InAlGaAs2Sb (P1)

InAlGaAs2Sb was derived from InAl2P2Sb (Cm; itself made from AlP by substitution) by replacing P by As, then replacing 50% of the Al by Ga in an ordered pattern.

Method
r2SCAN: meta-GGA DFT (our DFT code), gave the structure
HSE06: hybrid DFT (our DFT code), relaxed for itself
PBEsol: plane-wave DFT (our DFT code), relaxed for itself

Computing times, on virtual CPUs of a shared AMD EPYC server
Method | k-points | One run
r2SCAN (our DFT code) | 4×4×4 | 3.3 min on 1 CPU
r2SCAN (VASP) | 4×4×4 | not given
PBEsol (our DFT code) | 4×4×4 | 2 min on 1 CPU
r2SCAN+rVV10 (our DFT code) | 4×4×4 | 68 s on 2 CPUs
TASK (VASP) | 4×4×4 | not given
HSE06 (our DFT code) | 2×2×2 | 83 s on 1 CPU
HSEsol (our DFT code) | 2×2×2 | 85 s on 1 CPU
One run is the wall time to compute the 12-atom cell from scratch, at fixed geometry with those k-points, plus any analysis of its bands, orbitals and charges, which differs between methods. Semilocal runs correct the energies, forces and stresses of HSE06 (our DFT code) and HSEsol (our DFT code) for a coarse k-mesh, and a single run's time leaves them out.

Spin-orbit coupling is left out of the properties listed below, though the crystal holds Sb. The HSE06 k-mesh is coarse, which can put its gap about 0.05 eV off.

Structure
data_InAlGaAs2Sb
_symmetry_space_group_name_H-M 'P1'
_symmetry_Int_Tables_number 1
_cell_length_a 7.286
_cell_length_b 7.314
_cell_length_c 7.325
_cell_angle_alpha 99.89
_cell_angle_beta 99.49
_cell_angle_gamma 119.78
loop_
_atom_site_label
_atom_site_fract_x
_atom_site_fract_y
_atom_site_fract_z
Ga1 0.9883 0.9923 0.0109
Al1 0.4849 0.4878 0.5122
Al2 0.3328 0.6799 0.9934
Ga2 0.8327 0.1771 0.4948
As1 0.2066 0.5286 0.6317
As2 0.7082 0.0295 0.1318
As3 0.0553 0.7207 0.1121
As4 0.5551 0.2188 0.6134
In1 0.6814 0.3309 0.9953
In2 0.1804 0.8299 0.4937
Sb1 0.3625 0.3782 0.1304
Sb2 0.8617 0.8763 0.6302

Properties
Property | r2SCAN | HSE06 | PBEsol
Band gap (eV) | 0.77 | 1.11 | 0.30
Formation energy (eV/atom) | −0.388 | −0.385 | −0.225
Volume per atom (Å³) | 26.60 | 26.64 | 26.37
Bulk modulus (GPa) | 61 | n/a | 59

In r2SCAN the gap is direct in this ordered cell; the valence edge is mainly As p and Sb p.

Stability
At 0 K, PBEsol finds no imaginary vibration at the zone centre.